Computed properties of Mg2PbSiBi4 (I-4)

This crystal was modelled from Mg2SnSiAs4 (I-4) by replacing Sn by Pb, then replacing As by Bi.

How was it computed?
Structure relaxed by r2SCAN in our DFT code. Relaxed separately: PBEsol (our DFT code), r2SCAN+SOC (our DFT code) and the machine-learned potential PET-OMat-S.

Computing times, on virtual CPUs of a shared AMD EPYC server
Method | k-points | One run
r2SCAN (our DFT code) | 9×9×9 | 2.8 min on 2 CPUs
PBEsol (our DFT code) | 9×9×9 | 3 min on 1 CPU
r2SCAN+SOC (our DFT code) | 9×9×9 | 2.8 min on 6 CPUs
TASK (VASP) | 9×9×9 | not given
HSE06 (our DFT code) | 9×9×9 | 2.5 min on 16 CPUs
HISS (our DFT code) | 9×9×9 | 2.1 min on 16 CPUs
PET-OMat-S | n/a | under 1 s on 1 CPU
One run is the wall time to compute the 8-atom cell from scratch, at fixed geometry with those k-points, plus any analysis of its bands, orbitals and charges, which differs between methods.

The density of states is a broadened average over interpolated bands, and can be 20% or more from the value at the Fermi level itself.

Where are the atoms?
The crystal is tetragonal (I-4). Its primitive cell in POSCAR format:
Mg2PbSiBi4
1.0
-3.3303 3.3303 6.52
3.3303 -3.3303 6.52
3.3303 3.3303 -6.52
Mg Si Bi Pb
2 1 4 1
Direct
0 0 0
0.25 0.75 0.5
0.75 0.25 0.5
0.6391 0.121 0.029
0.879 0.9081 0.5181
0.0919 0.61 0.971
0.39 0.3609 0.4819
0.5 0.5 0

What does the calculation predict?
Property | Method and value
Formation energy (eV/atom) | r2SCAN gives 0.048, PBEsol gives 0.140, r2SCAN+SOC gives 0.050, PET-OMat-S gives 0.140
Volume per atom (Å³) | r2SCAN gives 36.16, PBEsol gives 35.74, r2SCAN+SOC gives 36.46, PET-OMat-S gives 37.52
Bulk modulus (GPa) | PET-OMat-S gives 30
Density of states at E_F (states/eV per atom) | r2SCAN gives 0.05, PBEsol gives 0.09, r2SCAN+SOC gives 0.13
Highest phonon at Γ (cm⁻¹) | r2SCAN gives 294, PBEsol gives 292, PET-OMat-S gives 280

It has no band gap in r2SCAN, and the states at the Fermi level are mainly Bi p. It has none in HSE06 or HISS either.

What is known of its stability?
At 0 K, r2SCAN finds no imaginary vibration at the zone centre. In r2SCAN it is unstable against its elements.